Crystal record: SrNb2V2O11 (R-3m)

The starting structure is that of BaNb2V2O11 (R-3m), with Ba replaced by Sr.

Method
VASP relaxed the atoms and the lattice in PBE+U, with PBE PAW potentials (O, V_pv, Sr_sv, Nb_pv), a 520 eV cutoff, Gaussian smearing of 0.05 eV, U = 3.25 eV on V d and 5×5×5 k-points along the computed cell's own vectors. r2SCAN was run once at that geometry, with no U, from the same starting spins. The spins are collinear and spin–orbit coupling is left out, so no moment has an orbital part. An atom's moment is the part within a sphere round it, so the atoms' moments needn't add up to the cell's.

Computing times, on virtual CPUs of a shared server
Method | k-points | Work | Runs | Total CPU time
PBE+U (VASP) | 5×5×5 | 1 cell of 16 atoms, relaxed | 3 | 37 min
r2SCAN (VASP) | 5×5×5 | 1 cell of 16 atoms, fixed geometry | 1 | 49 min
A total includes any relaxation, mostly from another method's geometry, and further runs for band edges, spin states, other properties or references, whose cells and meshes can differ.

A machine-learned potential finds that the relaxed structure, once disturbed, distorts and gains about 7 meV per atom or more. The PBE+U formation energy is against the pure elements, each relaxed by the same method but with no U on V. It includes the fitted corrections of Wang et al. (2021) that the Materials Project uses: −0.687 eV for each O and −1.700 eV for each V. In a test on known compounds, such values lay typically 0.05 eV per atom from measured enthalpies, and over 0.18 in one case of ten. It doesn't show whether the crystal is stable against other compounds.

Structure
The crystal is trigonal, R-3m (No. 166, hexagonal axes), with a = 5.646 Å, c = 27.348 Å. These and the sites are of the conventional cell, and the computed one has 16 atoms.

Element | Site | Position | Spin moment in PBE+U (μB) | Spin moment in r2SCAN (μB)
O | 9d | 0, 1/2, 1/2 | 0.00 | 0.00
O | 18h | 0.1600, 0.3201, 0.0786 | 0.00 | 0.00
O | 6c | 0, 0, 0.3323 | 0.00 | 0.00
V | 6c | 0, 0, 0.3932 | 0.00 | 0.00
Sr | 3a | 0, 0, 0 | 0.00 | 0.00
Nb | 6c | 0, 0, 0.1289 | 0.00 | 0.00

Results
Property | Method and value
Net spin moment of the 16-atom cell | PBE+U gives 0.00 μB, r2SCAN gives 0.00 μB
Formation energy | PBE+U gives −2.853 eV/atom
Volume | PBE+U gives 15.73 Å³ per atom

In PBE+U the state given has no atom with a moment of 0.1 μB or more, and a gap at the computed k-points. Its spins started with sizes of 3 μB on V and 0.6 μB on Nb. The crystal was first relaxed from a start with parallel spins, and one other pattern of signs was then tried at that geometry. That ended with much the same moments as the first. An order that wasn't tried may lie lower. The relaxation kept the symmetry of the atoms and their starting spins. Any distortions of under 0.02 Å were then averaged out.